MoRuGe4 (P21/m)

The starting structure is that of MoGe2 (Pnma), with 1/2 of the Mo replaced by Ru in one ordered arrangement.

We optimised the atoms and lattice with plane-wave r2SCAN in VASP, keeping the symmetry. We then ran rev-vdW-DF2 (VASP) on the result. For comparison we relaxed it with PBEsol (GPAW) and the machine-learned potential PET-OMAD-S.

Computing times, on virtual CPUs of a shared Intel Xeon server
Method | k-points | One run
r2SCAN (VASP) | 5×9×4 | not given
r2SCAN (GPAW) | 5×9×4 | 3.2 min on 8 CPUs
PBEsol (GPAW) | 5×9×4 | 2.6 min on 4 CPUs
rev-vdW-DF2 (VASP) | 5×9×4 | not given
PET-OMAD-S | n/a | under 1 s on 1 CPU
One run is the wall time to compute the 12-atom cell from scratch, at fixed geometry with those k-points, plus any analysis of its bands, orbitals and charges, which differs between methods.

The density of states is a broadened average over interpolated bands, and can be 20% or more from the value at the Fermi level itself.

Formation energy (eV/atom): r2SCAN gives −0.077, PBEsol gives −0.191, PET-OMAD-S gives −0.189
Volume per atom (Å³): r2SCAN gives 15.52, PBEsol gives 15.30, PET-OMAD-S gives 15.33
Bulk modulus (GPa): PET-OMAD-S gives 158
Density of states within 0.4 eV of E_F (states/eV per atom): r2SCAN gives 0.38, PBEsol gives 0.43, rev-vdW-DF2 gives 0.43

It has no band gap in r2SCAN, and the states at the Fermi level are mainly Mo d and Ru d.

At 0 K, PET-OMAD-S finds it unstable, with imaginary vibration in a supercell of 24 atoms (down to 52i cm⁻¹).

data_MoRuGe4
_symmetry_space_group_name_H-M 'P21/m'
_symmetry_Int_Tables_number 11
_cell_length_a 6.308
_cell_length_b 3.529
_cell_length_c 8.371
_cell_angle_alpha 90
_cell_angle_beta 91.5
_cell_angle_gamma 90
loop_
_atom_site_label
_atom_site_fract_x
_atom_site_fract_y
_atom_site_fract_z
Ge1 0.0634 0.25 0.3605
Ge2 0.5546 0.25 0.1366
Ge3 0.6364 0.25 0.5483
Ge4 0.1384 0.25 0.958
Mo1 0.2565 0.25 0.6658
Ru1 0.2569 0.75 0.1584